Relaxed structures: In2AlP2As

In In2AlP2As, every In atom was replaced by Ga or Sb. Each began in the structure of In2AlP2As, and the atoms and the lattice relaxed within its symmetry.

In2AlP2As (P-3m1), relaxed in PBEsol (our DFT code):
{"group": "P-3m1", "cell": {"a": 3.78, "c": 9.477}, "sites": [["Al", "1a", 0, 0, 0], ["As", "1b", 0, 0, 0.5], ["In", "2d", "1/3", "2/3", 0.6871], ["P", "2d", "1/3", "2/3", 0.1409]]}

In2AlP2As (P-3m1), relaxed in SG4 (VASP):
{"group": "P-3m1", "cell": {"a": 3.764, "c": 9.462}, "sites": [["Al", "1a", 0, 0, 0], ["As", "1b", 0, 0, 0.5], ["In", "2d", "1/3", "2/3", 0.6879], ["P", "2d", "1/3", "2/3", 0.1403]]}

In2AlP2As (P-3m1), relaxed in optB86b-vdW (VASP):
{"group": "P-3m1", "cell": {"a": 3.807, "c": 9.599}, "sites": [["Al", "1a", 0, 0, 0], ["As", "1b", 0, 0, 0.5], ["In", "2d", "1/3", "2/3", 0.6879], ["P", "2d", "1/3", "2/3", 0.1398]]}

Ga2AlP2As (P-3m1), relaxed in SG4 (VASP):
{"group": "P-3m1", "cell": {"a": 3.583, "c": 9.101}, "sites": [["Al", "1a", 0, 0, 0], ["As", "1b", 0, 0, 0.5], ["Ga", "2d", "1/3", "2/3", 0.6853], ["P", "2d", "1/3", "2/3", 0.159]]}

Ga2AlP2As (P-3m1), relaxed in optB86b-vdW (VASP):
{"group": "P-3m1", "cell": {"a": 3.631, "c": 9.197}, "sites": [["Al", "1a", 0, 0, 0], ["As", "1b", 0, 0, 0.5], ["Ga", "2d", "1/3", "2/3", 0.6858], ["P", "2d", "1/3", "2/3", 0.1577]]}

Ga2AlP2As (P-3m1), relaxed in r2SCAN (our DFT code):
{"group": "P-3m1", "cell": {"a": 3.626, "c": 9.105}, "sites": [["Al", "1a", 0, 0, 0], ["As", "1b", 0, 0, 0.5], ["Ga", "2d", "1/3", "2/3", 0.6838], ["P", "2d", "1/3", "2/3", 0.1592]]}

Sb2AlP2As (P-3m1), unstable to distortion according to a learned potential, relaxed in SG4 (VASP):
{"group": "P-3m1", "cell": {"a": 3.834, "c": 9.476}, "sites": [["Al", "1a", 0, 0, 0], ["As", "1b", 0, 0, 0.5], ["P", "2d", "1/3", "2/3", 0.1376], ["Sb", "2d", "1/3", "2/3", 0.6857]]}

Sb2AlP2As (P-3m1), unstable to distortion according to a learned potential, relaxed in optB86b-vdW (VASP):
{"group": "P-3m1", "cell": {"a": 3.885, "c": 9.64}, "sites": [["Al", "1a", 0, 0, 0], ["As", "1b", 0, 0, 0.5], ["P", "2d", "1/3", "2/3", 0.1369], ["Sb", "2d", "1/3", "2/3", 0.6849]]}

Sb2AlP2As (P-3m1), unstable to distortion according to a learned potential, relaxed in r2SCAN (our DFT code):
{"group": "P-3m1", "cell": {"a": 3.879, "c": 9.593}, "sites": [["Al", "1a", 0, 0, 0], ["As", "1b", 0, 0, 0.5], ["P", "2d", "1/3", "2/3", 0.1388], ["Sb", "2d", "1/3", "2/3", 0.6836]]}

Ga2AlP2As (P-3m1), held on the lattice of In2AlP2As, relaxed in PBEsol (our DFT code):
{"group": "P-3m1", "cell": {"a": 3.78, "c": 9.477}, "sites": [["Al", "1a", 0, 0, 0], ["As", "1b", 0, 0, 0.5], ["Ga", "2d", "1/3", "2/3", 0.6891], ["P", "2d", "1/3", "2/3", 0.1568]]}

Ga2AlP2As (P-3m1), held on the lattice of In2AlP2As, relaxed in SG4 (VASP):
{"group": "P-3m1", "cell": {"a": 3.765, "c": 9.46}, "sites": [["Al", "1a", 0, 0, 0], ["As", "1b", 0, 0, 0.5], ["Ga", "2d", "1/3", "2/3", 0.6897], ["P", "2d", "1/3", "2/3", 0.1566]]}

Ga2AlP2As (P-3m1), held on the lattice of In2AlP2As, relaxed in optB86b-vdW (VASP):
{"group": "P-3m1", "cell": {"a": 3.807, "c": 9.601}, "sites": [["Al", "1a", 0, 0, 0], ["As", "1b", 0, 0, 0.5], ["Ga", "2d", "1/3", "2/3", 0.6906], ["P", "2d", "1/3", "2/3", 0.1545]]}

Ga2AlP2As (P-3m1), held on the lattice of In2AlP2As, relaxed in r2SCAN (our DFT code):
{"group": "P-3m1", "cell": {"a": 3.802, "c": 9.52}, "sites": [["Al", "1a", 0, 0, 0], ["As", "1b", 0, 0, 0.5], ["Ga", "2d", "1/3", "2/3", 0.6882], ["P", "2d", "1/3", "2/3", 0.1569]]}
